Relaxed structures: RbKHg2F6

In RbKHg2F6, every Hg atom was replaced by Mg, Zn or Cd. Each began in the structure of RbKHg2F6, and the atoms and the lattice relaxed within its symmetry.

RbKCd2F6 (P4/mmm), held on the lattice of RbKHg2F6, relaxed in PBEsol (GPAW):
{"group": "P4/mmm", "cell": {"a": 4.533, "c": 9.066}, "sites": [["Cd", "2h", 0.5, 0.5, 0.2489], ["F", "1c", 0.5, 0.5, 0], ["F", "1d", 0.5, 0.5, 0.5], ["F", "4i", 0, 0.5, 0.2472], ["K", "1a", 0, 0, 0], ["Rb", "1b", 0, 0, 0.5]]}
